Tetragonal Na2LiAsSe4 from first principles

This crystal was modelled from Na2LiPSe4 (I-4) by replacing P by As.

How was it computed?
Structure relaxed by r2SCAN in our DFT code. Also run on that structure: the hybrid HSE06 (VASP). Relaxed separately: PBEsol (our DFT code) and the machine-learned potential PET-OMat-S.

Computing times, on virtual CPUs of a shared AMD EPYC server
Method | k-points | One run
r2SCAN (our DFT code) | 5×5×5 | 59 s on 1 CPU
PBEsol (our DFT code) | 5×5×5 | 26 s on 1 CPU
MS2 (GPAW) | 5×5×5 | not given
rMGGAC (VASP) | 5×5×5 | not given
CAM-B3LYP (VASP) | 3×3×3 | not given
HSE06 (VASP) | 3×3×3 | not given
PET-OMat-S | n/a | under 1 s on 1 CPU
One run is the wall time to compute the 8-atom cell from scratch, at fixed geometry with those k-points, plus any analysis of its bands, orbitals and charges, which differs between methods.

A machine-learned potential finds that this structure, once disturbed, distorts and gains at least 9 meV per atom.

Where are the atoms?
The crystal is tetragonal, I-4 (No. 82), with a = 7.200 Å, c = 7.952 Å. Its sites are Li 2b (0, 0, 1/2); Na 2a (0, 0, 0), 2d (1/2, 0, 1/4); As 2c (0, 1/2, 1/4); Se 8g (0.207, 0.329, 0.086). Li has 4 Se at 2.54 Å; As has 4 Se at 2.33 Å.

What does the calculation predict?
Property | r2SCAN | HSE06 | PBEsol | PET-OMat-S
Band gap (eV) | 1.28 | 1.90 | 0.84 | n/a
Formation energy (eV/atom) | −0.835 | n/a | −0.671 | −0.701
Volume per atom (Å³) | 25.77 | n/a | 24.99 | 26.46
Harmonic-mean electron mass (m_e) | 0.758 | n/a | 1.033 | n/a
Harmonic-mean hole mass (m_e) | 1.00 | n/a | 0.90 | n/a
Highest TO phonon at Γ (cm⁻¹) | 372 | n/a | 392 | 363

In r2SCAN the gap is direct; the valence edge is mainly Se p; the conduction edge is mainly Se p and As s. CAM-B3LYP typically makes a semiconductor's gap 2.5 eV too wide. The hybrid CAM-B3LYP in the program VASP disagrees on the band gap, giving 4.74 eV.

What is known of its stability?
At 0 K, r2SCAN finds no imaginary vibration at the zone centre, though PBEsol finds it unstable against strain.